Relaxed structures: WAs

In WAs, a fraction x of the W atoms was replaced by Ta. Every composition used one cell of 16 atoms with 8 of these sites, and the atoms and the lattice relaxed.

TaW7As8 (Cm), relaxed in PBEsol (VASP):
{"group": "Cm", "cell": {"a": 12.106, "b": 6.77, "c": 8.755, "beta": 133.67}, "sites": [["As", "2a", 0.1818, 0.5, 0.9271], ["As", "2a", 0.1833, 0, 0.9326], ["As", "2a", 0.2529, 0.5, 0.5718], ["As", "2a", 0.2529, 0, 0.5691], ["As", "4b", 0.0004, 0.2524, 0.4326], ["As", "4b", 0.0655, 0.2476, 0.0678], ["Ta", "2a", 0.2923, 0.5, 0.3202], ["W", "2a", 0.2931, 0, 0.3195], ["W", "2a", 0.4709, 0.5, 0.18], ["W", "2a", 0.4731, 0, 0.1794], ["W", "4b", 0.2772, 0.2493, 0.8208], ["W", "4b", 0.4569, 0.2523, 0.6789]]}

TaWAs2 (Pmn21), relaxed in r2SCAN (VASP):
{"group": "Pmn2_1", "cell": {"a": 3.5, "b": 6.169, "c": 6.347}, "sites": [["As", "2a", 0, 0.4446, 0.0745], ["As", "2a", 0, 0.9369, 0.4262], ["Ta", "2a", 0, 0.7647, 0.8217], ["W", "2a", 0, 0.262, 0.6777]]}

TaWAs2 (Pmn21), relaxed in PBEsol (VASP):
{"group": "Pmn2_1", "cell": {"a": 3.449, "b": 6.076, "c": 6.388}, "sites": [["As", "2a", 0, 0.4403, 0.0712], ["As", "2a", 0, 0.933, 0.4297], ["Ta", "2a", 0, 0.7639, 0.8199], ["W", "2a", 0, 0.2615, 0.6792]]}

Ta3WAs4 (Cc), relaxed in PBEsol (VASP):
{"group": "Cc", "cell": {"a": 6.917, "b": 12.226, "c": 7.317, "beta": 118.14}, "sites": [["As", "4a", 0.285, 0.2809, 0.0723], ["As", "4a", 0.2866, 0.218, 0.57], ["As", "4a", 0.4607, 0.4716, 0.9262], ["As", "4a", 0.4664, 0.0305, 0.4295], ["Ta", "4a", 0.0899, 0.1294, 0.1833], ["Ta", "4a", 0.0925, 0.3694, 0.6816], ["Ta", "4a", 0.1592, 0.1206, 0.8169], ["W", "4a", 0.1598, 0.3792, 0.3201]]}
